Tetragonal Pt4NiCd from first principles

This crystal was derived from Pt4NiZn (P4/mmm) by replacing Zn by Cd.

How was it computed?
We optimised the atoms and lattice with plane-wave PBEsol in VASP, keeping the symmetry. We then ran the hybrid HSE06 (our DFT code) on the result.

Computing times, on virtual CPUs of a shared AMD EPYC server
Method | k-points | One run
PBEsol (VASP) | 13×13×3 | not given
MGGAC (VASP) | 13×13×3 | not given
r2SCAN (our DFT code) | 13×13×3 | 94 s on 1 CPU
HSE06 (our DFT code) | 11×11×3 | 49 s on 8 CPUs
HSEsol (our DFT code) | 11×11×3 | 39 s on 8 CPUs
PBEsol+DMFT (w2dynamics) | 16×16×4 | not given
One run is the wall time to compute the 6-atom cell from scratch, at fixed geometry with those k-points, plus any analysis of its bands, orbitals and charges, which differs between methods. DMFT's k-points and times are for primitive cells, which can have fewer atoms, and one run covers its bands and all the iterations of its loop.

The anisotropy is the energy with the spins across an axis, as a mean over such directions, less that with them along it. Here that axis is the crystal's main axis of symmetry. It is the spin-orbit part alone, with no dipolar or shape energy, for a perfectly ordered crystal at 0 K, from the magnetic force theorem on a finer k-mesh than the one listed (in the first method, 23×23×6). In tests on 17 metals, PBEsol gave the measured sign for 16, but came within a factor of two for only 10. HSE06 tends to make a metal's bands too wide and its moments too large, so a GGA is often nearer to measurement. Bulk Pt4NiCd was computed with parallel spins. At its relaxed geometry under PBEsol, the lower of two antiparallel starts ends within 15 meV per magnetic atom, so the true order is left open.

Where are the atoms?
The crystal is tetragonal (P4/mmm). Its primitive cell in extended XYZ format, in Å:
6
Lattice="2.7879 0 0 0 2.7879 0 0 0 11.4163" pbc="T T T"
Ni 0 0 0
Cd 1.394 1.394 5.708
Pt 0 0 3.633
Pt 0 0 7.784
Pt 1.394 1.394 1.656
Pt 1.394 1.394 9.76

What is known of its stability?
At 0 K, PBEsol finds no imaginary vibration at the zone centre.

What does the calculation predict?
Property | PBEsol | HSE06
Formation energy (eV/atom) | −0.117 | n/a
Spin moment per atom (μB) | 0.25 | 0.29
Volume per atom (Å³) | 14.79 | n/a
Magnetocrystalline anisotropy (positive for an easy axis), in meV/atom | −0.020 | n/a

It has no band gap in PBEsol, and the states at the Fermi level are mainly Pt d and Ni d. It has none in HSE06 or HSEsol either. With 17×17×4 k-points in place of 13×13×3, PBEsol gives a spin moment per atom of 0.22 μB. With levels on about a quarter more k-points along each axis than its usual fine mesh, PBEsol gives a magnetocrystalline anisotropy (positive for an easy axis) of −0.070 meV/atom. r2SCAN in our DFT code disagrees on the magnetocrystalline anisotropy (positive for an easy axis), giving −0.145 meV/atom. Dynamical mean-field theory (PBEsol+DMFT in w2dynamics; U = 8.5 eV and J = 0.93 eV on Ni d) describes the paramagnet at 600 K. Such results depend on U and J. The paramagnet is a Fermi liquid. It has a mass enhancement of 1.4 and no large unscreened d moment.